Relaxed structures: W3MoS4Se4

One point defect at a time was put into W3MoS4Se4: Se vacancy (site 2 of 4); S-on-Se antisite (site 3 of 4). The perfect cell has 36 atoms. Its lattice was held, and the atoms relaxed.

A neutral Se vacancy (site 2 of 4) in W3MoS4Se4 (P3m1), 36-atom cell, relaxed in PBE+D3(BJ) (VASP):
{"group": "P31m", "cell": {"a": 5.566, "c": 24.926}, "sites": [["Mo", "3c", 0, 0.6667, 0.8731], ["S", "1a", 0, 0, 0.4444], ["S", "2b", "1/3", "2/3", 0.4422], ["S", "3c", 0, 0.6664, 0.0603], ["S", "3c", 0, 0.6666, 0.5609], ["S", "3c", 0, 0.6667, 0.6857], ["Se", "1a", 0, 0, 0.805], ["Se", "1a", 0, 0, 0.9413], ["Se", "2b", "1/3", "2/3", 0.3125], ["Se", "2b", "1/3", "2/3", 0.805], ["Se", "2b", "1/3", "2/3", 0.9413], ["Se", "3c", 0, 0.6676, 0.1913], ["W", "1a", 0, 0, 0.1221], ["W", "1a", 0, 0, 0.6233], ["W", "2b", "1/3", "2/3", 0.1223], ["W", "2b", "1/3", "2/3", 0.6233], ["W", "3c", 0, 0.6787, 0.3813]]}

A neutral S-on-Se antisite (site 3 of 4) in W3MoS4Se4 (P3m1), 36-atom cell, relaxed in PBE+D3(BJ) (VASP):
{"group": "P31m", "cell": {"a": 5.566, "c": 24.926}, "sites": [["Mo", "3c", 0, 0.6704, 0.8741], ["S", "1a", 0, 0, 0.4437], ["S", "1a", 0, 0, 0.9356], ["S", "2b", "1/3", "2/3", 0.4437], ["S", "3c", 0, 0.6665, 0.6859], ["S", "3c", 0, 0.6667, 0.5612], ["S", "3c", 0, 0.6672, 0.0594], ["Se", "1a", 0, 0, 0.3127], ["Se", "1a", 0, 0, 0.8048], ["Se", "2b", "1/3", "2/3", 0.3127], ["Se", "2b", "1/3", "2/3", 0.8063], ["Se", "2b", "1/3", "2/3", 0.9422], ["Se", "3c", 0, 0.6665, 0.1904], ["W", "1a", 0, 0, 0.1214], ["W", "1a", 0, 0, 0.6236], ["W", "2b", "1/3", "2/3", 0.1213], ["W", "2b", "1/3", "2/3", 0.6235], ["W", "3c", 0, 0.6667, 0.3818]]}
